Relaxed structures: NdN

Films of NdN with (110) faces were cut to different thicknesses. Each has the bulk's composition, and bare surfaces. The in-plane lattice was held at the bulk's, and all atoms relaxed.

NdN (Fm-3m), spin-polarized, relaxed in PBEsol (our DFT code):
{"group": "Fm-3m", "cell": {"a": 4.977}, "sites": [["N", "4b", 0, 0, 0.5], ["Nd", "4a", 0, 0, 0]]}

NdN (Fm-3m), spin-polarized, relaxed in r2SCAN (VASP):
{"group": "Fm-3m", "cell": {"a": 5.112}, "sites": [["N", "4b", 0, 0, 0.5], ["Nd", "4a", 0, 0, 0]]}

The (110) surface of NdN (Fm-3m), 3.5 Å film, spin-polarized, relaxed in PBEsol (our DFT code):
4
Lattice="3.5193 0 0 0 4.977 0 0 0 14.763" pbc="T T F"
Nd 1.76 2.489 6.524
N 1.76 0 6.961
N 0 2.489 7.802
Nd 0 0 8.239

The (110) surface of NdN (Fm-3m), 3.5 Å film, spin-polarized, relaxed in r2SCAN (VASP):
4
Lattice="3.6145 0 0 0 5.1116 0 0 0 14.763" pbc="T T F"
Nd 1.807 2.556 6.561
N 1.807 0 6.94
N 0 2.556 7.823
Nd 0 0 8.202

The (110) surface of NdN (Fm-3m), 5.3 Å film, spin-polarized, relaxed in PBEsol (our DFT code):
6
Lattice="3.5193 0 0 0 4.977 0 0 0 16.526" pbc="T T F"
Nd 1.76 2.489 6.585
N 1.76 0 6.816
Nd 0 0 8.263
N 0 2.489 8.263
N 1.76 0 9.71
Nd 1.76 2.489 9.941

The (110) surface of NdN (Fm-3m), 8.8 Å film, spin-polarized, relaxed in PBEsol (our DFT code):
10
Lattice="3.5193 0 0 0 4.977 0 0 0 20.052" pbc="T T F"
Nd 1.76 2.489 6.555
N 1.76 0 6.859
N 0 2.489 8.058
Nd 0 0 8.253
N 1.76 0 10.026
Nd 1.76 2.489 10.026
Nd 0 0 11.799
N 0 2.489 11.994
N 1.76 0 13.193
Nd 1.76 2.489 13.497
